Relaxed structures: Ag2ClBr

In Ag2ClBr, one Ag atom in 16 (next to 2 Br and 4 Cl) was replaced by Cd or Pb. All runs used one cell of 32 atoms, in which the atoms and the lattice relaxed.

Cd substituting for Ag (next to 2 Br and 4 Cl) in Ag2ClBr (Imma), 1 in 16, relaxed in PBE (VASP):
32
Lattice="-4.053 -2.3598 6.6652 4.083 -7.061 -0.0079 8.1949 4.7313 6.6583" pbc="T T T"
Ag 4.044 -2.459 1.672
Br 2.084 -1.152 3.243
Cl 4.23 -4.629 3.573
Ag 4.107 -7.031 4.958
Ag 2.064 -3.523 4.986
Ag 6.12 -3.545 5.032
Ag 4.094 0.004 5.003
Ag 8.237 -0.038 5.079
Cl 7.944 -2.485 6.59
Br 6.205 1.228 6.592
Br 2.022 -5.906 6.698
Cl 4.022 -2.276 6.713
Cl 0.22 -2.243 6.671
Cl 2.085 1.071 6.718
Cl 12.057 -2.189 6.815
Ag 4.17 -4.67 8.231
Ag 2.035 -8.256 8.279
Ag 8.206 -4.664 8.289
Cd 2.11 -1.157 8.271
Ag 6.158 -1.159 8.313
Ag 10.275 -1.163 8.279
Ag 8.219 2.409 8.271
Br 8.413 -0.08 9.801
Cl 4.049 -0.032 9.782
Br 2.098 -3.469 9.928
Br 0.104 -0.012 9.926
Br 6.144 -3.527 10.046
Br 6.159 3.326 10.155
Ag 6.215 -5.843 11.676
Ag 8.182 -2.328 11.682
Ag 6.16 1.168 11.687
Cl 6.175 -0.904 13.141

Pb substituting for Ag (next to 2 Br and 4 Cl) in Ag2ClBr (Imma), 1 in 16, relaxed in PBE (VASP):
32
Lattice="-4.0657 -2.3628 6.6829 4.1025 -7.0903 -0.011 8.1994 4.7339 6.662" pbc="T T T"
Ag 2.085 -5.894 1.623
Ag 6.036 -5.927 1.628
Ag 4.026 -2.452 1.633
Ag 0.033 -2.349 1.629
Br 0.011 -4.725 3.344
Cl 4.138 -4.709 3.325
Br -2.035 -1.188 3.349
Br 8.139 -4.685 3.37
Br 6.153 -1.252 3.376
Br 2.075 -1.17 3.372
Ag 4.093 -7.04 4.931
Ag 2.097 -3.59 4.937
Ag 4.093 -0.006 5.025
Ag -0.004 -7.108 5.055
Ag -2.049 -3.559 5.051
Ag 6.123 -3.563 5.055
Ag 10.286 -3.474 5.081
Ag 8.275 0.001 5.086
Cl 6.167 -5.832 6.612
Cl 4.18 -2.397 6.618
Cl 8.203 -2.362 6.628
Cl -2.019 -5.896 6.675
Br 2.107 -5.889 6.676
Cl -4.058 -2.373 6.681
Cl -0.005 -2.379 6.685
Br 6.121 1.166 6.66
Ag 4.152 -4.708 8.294
Ag 8.244 -4.643 8.304
Pb 2.113 -1.156 8.28
Ag 6.248 -1.193 8.31
Br 6.162 -3.548 9.971
Cl 4.128 0.007 10.043
